Sr3CaHF7 (Amm2)

The starting structure is that of SrF2 (Fm-3m), with 1/8 of the F replaced by H and 1/4 of the Sr replaced by Ca in one ordered arrangement.

PBEsol: plane-wave DFT (GPAW), gave the structure
HSE06@PBE: hybrid DFT (GPAW), at the PBEsol geometry
SevenNet-0: machine-learned potential, relaxed for itself

Computing times, on virtual CPUs of a shared server
Method | k-points | One run
PBEsol (GPAW) | 6×4×4 | 3.6 min on 2 CPUs
HSE06@PBE (GPAW) | 4×2×2 | 2.7 min on 2 CPUs
SevenNet-0 | n/a | under 1 s on 1 CPU
One run is the wall time to compute the 12-atom cell from scratch, at fixed geometry with those k-points, plus any analysis of its bands, orbitals and charges, which differs between methods.

Property | Method and value
Band gap (eV) | PBEsol gives 4.84, HSE06@PBE gives 6.25
Formation energy (eV/atom) | PBEsol gives −3.508, SevenNet-0 gives −3.471
Volume per atom (Å³) | PBEsol gives 15.32, SevenNet-0 gives 16.15
Bulk modulus (GPa) | SevenNet-0 gives 66
Harmonic-mean electron mass (m_e) | PBEsol gives 1.658

In PBEsol the gap is indirect; the valence edge is mainly H s and F p.

At 0 K, SevenNet-0 finds no imaginary vibration in a supercell of 24 atoms.

The crystal is orthorhombic (Amm2). Its primitive cell in extended XYZ format, in Å:
12
Lattice="4.0263 0 0 0 4.0116 5.6907 0 -4.0116 5.6907" pbc="T T T"
H 0 0 7.047
F 2.013 1.928 7.076
F 2.013 1.939 4.296
F 0 0 9.953
F 0 0 4.36
F 0 0 1.433
F 2.013 -1.928 7.076
F 2.013 -1.939 4.296
Ca 2.013 0 5.676
Sr 0 2.007 2.847
Sr 2.013 0 11.38
Sr 0 -2.007 2.847

Ca has 6 F at 2.38 to 2.40 and 2 H at 2.44 Å.